Ca2MgH6 (P-3m1)

Ca2MgH6 was derived from Sr2MgH6 (P-3m1) by replacing Sr by Ca.

HSE06: hybrid DFT (VASP), gave the structure
r2SCAN: meta-GGA DFT (VASP), relaxed for itself
RPA@r2SCAN: random-phase approximation (VASP), at the HSE06 geometry

Computing times, on virtual CPUs of a shared Intel Xeon server
Method | k-points | One run
HSE06 (VASP) | 4×4×4 | not given
r2SCAN (VASP) | 6×6×6 | not given
LMBJ (VASP) | 6×6×6 | not given
rSCAN (GPAW) | 6×6×6 | 2.3 min on 2 CPUs
DD-RSH-CAM (VASP) | 3×3×4 | not given
RPA@r2SCAN (VASP) | n/a | not given
One run is the wall time to compute the 9-atom cell from scratch, at fixed geometry with those k-points, plus any analysis of its bands, orbitals and charges, which differs between methods. One run of DD-RSH-CAM (VASP) leaves out the run for its permittivity. Semilocal runs correct the energies, forces and stresses of HSE06 (VASP) for a coarse k-mesh, and a single run's time leaves them out. The RPA's time for a cell covers about twenty starts of its program, on the primitive cell and several k-meshes, which count as one run.

A machine-learned potential finds that this structure, once disturbed, distorts and gains at least 38 meV per atom. The RPA's numerical error is about 5 meV per atom in a crystal with a clear gap and 15 in one without, or at times three times that, so it doesn't resolve smaller differences. The HSE06 k-mesh is coarse, which can put its gap about 0.05 eV off.

Property | HSE06 | r2SCAN | RPA@r2SCAN
Band gap (eV) | 2.96 | 2.52 | n/a
Formation energy (eV/atom) | −0.438 | −0.495 | −0.459
Volume per atom (Å³) | 10.39 | 10.35 | n/a
Harmonic-mean electron mass (m_e) | n/a | 0.494 | n/a
Harmonic-mean hole mass (m_e) | 0.41 | 0.42 | n/a

In HSE06 the gap is indirect. Local-orbital LDA in the program SIESTA disagrees on the band gap, giving 1.58 eV. All-electron LDA in the program FLEUR disagrees on the band gap, giving 1.65 eV.

At 0 K, PBEsol in the program VASP finds it unstable, with imaginary vibration at the zone centre (down to 521i cm⁻¹).

data_Ca2MgH6
_symmetry_space_group_name_H-M 'P-3m1'
_symmetry_Int_Tables_number 164
_cell_length_a 5.282
_cell_length_b 5.282
_cell_length_c 3.868
_cell_angle_alpha 90
_cell_angle_beta 90
_cell_angle_gamma 120
loop_
_atom_site_label
_atom_site_fract_x
_atom_site_fract_y
_atom_site_fract_z
H1 0.1826 0.3652 0.2427
Mg1 0 0 0
Ca1 0.6667 0.3333 0.2599